Crystal record: Pb4As2S5Te2 (R-3m)

This crystal was derived from Pb4Sb2S5Te2 (R-3m; itself made from Pb4Bi2S5Te2 by substitution) by replacing Sb by As.

We optimised the atoms and lattice with plane-wave r2SCAN+rVV10 in VASP, keeping the symmetry. We then ran the hybrid HSE06 (VASP) on the result. For comparison we relaxed it with rev-vdW-DF2 (VASP).

Computing times, on virtual CPUs of a shared Intel Xeon server
Method | k-points | One run
r2SCAN+rVV10 (VASP) | 7×7×7 | 4.9 min on 16 CPUs
rev-vdW-DF2 (VASP) | 7×7×7 | 4 min on 16 CPUs
SCAN (VASP) | 7×7×7 | 25 min on 6 CPUs
HSE06 (VASP) | 4×4×4 | 13 min on 16 CPUs
One run is the wall time to compute the 13-atom cell from scratch, at fixed geometry with those k-points, plus any analysis of its bands, orbitals and charges, which differs between methods.

Spin-orbit coupling is left out of the properties listed below, though the crystal holds Pb and Te. The formation energy's elemental references include the S8 molecule.

The crystal is trigonal (R-3m). Its primitive cell in POSCAR format:
Pb4As2S5Te2
1.0
-3.5301 -2.0381 0
3.5301 -2.0381 0
1.1767 2.0381 23.5173
S As Te Pb
5 2 2 4
Direct
0.4664 0.2332 0.6997
0.5336 0.7668 0.3003
0.2329 0.6165 0.8494
0.7671 0.3835 0.1506
0 0 0
0.0895 0.5447 0.6342
0.9105 0.4553 0.3658
0.7124 0.8562 0.5686
0.2876 0.1438 0.4314
0.8488 0.9244 0.7732
0.1512 0.0756 0.2268
0.6163 0.3082 0.9245
0.3837 0.6918 0.0755

Band gap (eV): r2SCAN+rVV10 gives 0.39, HSE06 gives 0.58, rev-vdW-DF2 gives 0.19
Formation energy (eV/atom): r2SCAN+rVV10 gives −0.447, rev-vdW-DF2 gives −0.429
Volume per atom (Å³): r2SCAN+rVV10 gives 26.03, rev-vdW-DF2 gives 26.11
Harmonic-mean electron mass (m_e): r2SCAN+rVV10 gives 0.200
Harmonic-mean hole mass (m_e): r2SCAN+rVV10 gives 0.28

In r2SCAN+rVV10 the gap is direct; the valence edge is mainly S p and Te p.